RuCoNi (I4mm)

This crystal was derived from FeCoNi (Fmm2; itself made from Fe by substitution) by replacing Fe by Ru.

Method
The geometry is from PBE (VASP, 500 eV cutoff) under symmetry constraints. Single-point runs followed with r2SCAN (GPAW) and all-electron LDA (FLEUR). Values from the machine-learned potential MACE-MPA-0 follow a separate relaxation.

Computing times, on virtual CPUs of a shared server
Method | k-points | One run
PBE (VASP) | 16×16×16 | not given
LDA (FLEUR) | 16×16×16 | 8 min on 4 CPUs
r2SCAN (GPAW) | 16×16×16 | not given
MACE-MPA-0 | n/a | under 1 s on 1 CPU
One run is the wall time to compute the 3-atom cell from scratch, at fixed geometry with those k-points, plus any analysis of its bands, orbitals and charges, which differs between methods.

The density of states is a broadened average over interpolated bands, and can be 20% or more from the value at the Fermi level itself. The Fermi velocity is from interpolated bands, which at times puts it 10 to 20% too low. Bulk RuCoNi was computed with parallel spins. At its relaxed geometry under PBE, the lower of two antiparallel starts ends within 15 meV per magnetic atom, so the true order is left open.

Properties
Property | Method and value
Formation energy (eV/atom) | PBE gives 0.139, MACE-MPA-0 gives 0.143
Spin moment per atom (μB) | PBE gives 0.50, r2SCAN gives 1.05, LDA gives 0.37
Volume per atom (Å³) | PBE gives 11.87, MACE-MPA-0 gives 12.02
Bulk modulus (GPa) | MACE-MPA-0 gives 227
Density of states at E_F (states/eV per atom) | PBE gives 1.39, r2SCAN gives 1.07, LDA gives 1.48
Mean Fermi velocity (10⁵ m/s) | PBE gives 3.2, r2SCAN gives 3.7, LDA gives 2.9

It has no band gap in PBE, and the states at the Fermi level are mainly Co d, Ru d and Ni d.

Stability
At 0 K, MACE-MPA-0 finds no imaginary vibration in a supercell of 48 atoms. In PBE it is unstable against its elements.

Structure
The crystal is tetragonal, I4mm (No. 107), with a = 2.583 Å, c = 10.668 Å. Its sites are Ru 2a (0, 0, 0.3369); Co 2a (0, 0, 0.0009); Ni 2a (0, 0, 0.6622).